Monoclinic ZnSnHg2Se4 from first principles

This crystal was modelled from CdHgSe2 (Cm) by replacing 50% of the Cd by Zn in an ordered pattern, then replacing Cd by Sn.

How was it computed?
r2SCAN: meta-GGA DFT (VASP), gave the structure
HSE06: hybrid DFT (VASP), at the r2SCAN geometry
PBEsol: plane-wave DFT (VASP), relaxed for itself

Computing times, on virtual CPUs of a shared Intel Xeon server
Method | k-points | One run
r2SCAN (VASP) | 6×6×4 | 4 min on 8 CPUs
PBEsol (VASP) | 6×6×4 | 4 min on 1 CPU
CAM-B3LYP (VASP) | 4×4×2 | 5.2 min on 16 CPUs
HSE06 (VASP) | 4×4×2 | 5.6 min on 16 CPUs
One run is the wall time to compute the 8-atom cell from scratch, at fixed geometry with those k-points, plus any analysis of its bands, orbitals and charges, which differs between methods.

Spin-orbit coupling is left out of the properties listed below, though the crystal holds Hg. Optical values are for the mean permittivity over polarisations, from direct transitions, broadened by 0.1 eV or more, and lack excitons, local fields and phonons. They have a k-mesh of their own (10×10×6), which can leave them a few per cent off. For HSE06 they come from the transitions of r2SCAN, all moved by the difference between the direct gaps, which can jump by a few tenths of an eV where that gap changes its k-point or its bands. The onset of absorption is not the band gap. In tests on known crystals, it was typically 23% too low in PBEsol and 8% too low in r2SCAN, but 9% too high with the hybrid HSE06.

Where are the atoms?
{"space_group": "Cm (No. 8)", "abc_angstrom": [15.017, 4.174, 7.214], "angles": [90, 91.53, 90], "sites": [["Se", "2a", 0.1593, 0, 0.0306], ["Se", "2a", 0.4328, 0, 0.8174], ["Se", "2a", 0.6855, 0, 0.5311], ["Se", "2a", 0.9583, 0, 0.3972], ["Zn", "2a", 0.5202, 0, 0.5204], ["Sn", "2a", 0.7559, 0, 0.1836], ["Hg", "2a", 0.9715, 0, 0.0393], ["Hg", "2a", 0.2614, 0, 0.7164]]}

What does the calculation predict?
Property | r2SCAN | HSE06 | PBEsol
Band gap (eV) | 0.81 | 1.20 | 0.46
Formation energy (eV/atom) | −0.363 | n/a | −0.292
Volume per atom (Å³) | 28.25 | n/a | 27.48
Onset of strong absorption (10 per μm), in eV | 1.33 | 1.68 | 1.08

In r2SCAN the gap is indirect; the valence edge is mainly Se p. CAM-B3LYP typically makes a semiconductor's gap 2.5 eV too wide. The hybrid CAM-B3LYP in the program VASP disagrees on the band gap, giving 3.67 eV.

What is known of its stability?
At 0 K, the machine-learned potential PET-OMat-S finds no imaginary vibration in a supercell of 64 atoms.